Bi2STeH2 (P-3m1)

Bi2STeH2 was modelled from La2STeH2 (P-3m1) by replacing La by Bi.

PBEsol: plane-wave DFT (GPAW), gave the structure
HSE06: hybrid DFT (VASP), at the PBEsol geometry
PBEsol+SOC: plane-wave DFT (VASP), at the PBEsol geometry
SevenNet-l3i5: machine-learned potential, relaxed for itself

Computing times, on virtual CPUs of a shared AMD EPYC server
Method | k-points | One run
PBEsol (GPAW) | 10×10×5 | 87 s on 2 CPUs
PBEsol+SOC (VASP) | 10×10×5 | not given
r2SCAN (GPAW) | 10×10×5 | 1.9 min on 4 CPUs
MS1 (VASP) | 10×10×5 | not given
HSE03 (VASP) | 6×6×3 | not given
HSE06 (VASP) | 10×10×6 | not given
RPA@r2SCAN (VASP) | n/a | not given
SevenNet-l3i5 | n/a | under 1 s on 1 CPU
One run is the wall time to compute the 6-atom cell from scratch, at fixed geometry with those k-points, plus any analysis of its bands, orbitals and charges, which differs between methods. HSE06 (VASP) takes its exact exchange from every second k-point along each axis. The RPA's time for a cell covers about twenty starts of its program, on the primitive cell and several k-meshes, which count as one run.

A machine-learned potential finds that this structure, once disturbed, distorts and gains at least 125 meV per atom. The formation energy's elemental references include the S8 molecule. HSE06 tends to make a metal's bands too wide and its moments too large, so a GGA is often nearer to measurement. The density of states is a broadened average over interpolated bands, and can be 20% or more from the value at the Fermi level itself.

The crystal is trigonal (P-3m1). Its primitive cell in extended XYZ format, in Å:
6
Lattice="3.4299 0 -1.9802 -3.4299 0 -1.9802 0 8.2266 0" pbc="T T T"
H -1.143 6.029 -1.98
H 1.143 2.197 -1.98
S 0 4.113 0
Te 0 0 0
Bi -1.143 2.245 -1.98
Bi 1.143 5.982 -1.98

At 0 K, local-orbital WC in the program SIESTA finds it unstable, with imaginary vibration at the zone centre (down to 210i cm⁻¹). In PBEsol it is unstable against its elements. The RPA's numerical error is about 5 meV per atom in a crystal with a clear gap and 15 in one without, or at times three times that, so it doesn't resolve smaller differences. In RPA@r2SCAN (VASP), at the PBEsol geometry and so with some strain energy, this crystal's formation energy from the elements is 0.155 eV/atom.

Formation energy (eV/atom): PBEsol gives 0.090, SevenNet-l3i5 gives 0.125
Volume per atom (Å³): PBEsol gives 18.63, SevenNet-l3i5 gives 19.01
Bulk modulus (GPa): SevenNet-l3i5 gives 82
Density of states at E_F (states/eV per atom): PBEsol gives 0.09, HSE06 gives 0.02, PBEsol+SOC gives 0.17
Highest phonon at Γ (cm⁻¹): SevenNet-l3i5 gives 750

It has no band gap in PBEsol, and the states at the Fermi level are mainly Te p and Bi p. It has none in HSE06 either.